Relaxed structures: BiVO4

In BiVO4, every V atom was replaced by P or Ta. Each began in the structure of BiVO4, and the atoms and the lattice relaxed within its symmetry.

BiPO4 (Pbcn), relaxed in PBE:
{"group": "Pbcn", "cell": {"a": 4.74, "b": 12.149, "c": 5.272}, "sites": [["Bi", "4c", 0, 0.1254, 0.25], ["O", "8d", 0.1381, 0.3093, 0.4513], ["O", "8d", 0.2354, 0.4557, 0.1172], ["P", "4c", 0, 0.3869, 0.25]]}

BiTaO4 (Pbcn), relaxed in PBE:
{"group": "Pbcn", "cell": {"a": 5.258, "b": 12.782, "c": 5.219}, "sites": [["Bi", "4c", 0, 0.162, 0.25], ["O", "8d", 0.2111, 0.4568, 0.943], ["O", "8d", 0.2135, 0.3185, 0.3953], ["Ta", "4c", 0, 0.425, 0.25]]}

BiPO4 (Pbcn), held on the lattice of BiVO4, relaxed in PBE:
{"group": "Pbcn", "cell": {"a": 5.078, "b": 12.086, "c": 5.389}, "sites": [["Bi", "4c", 0, 0.1311, 0.25], ["O", "8d", 0.1341, 0.3053, 0.4436], ["O", "8d", 0.2234, 0.4537, 0.12], ["P", "4c", 0, 0.3867, 0.25]]}
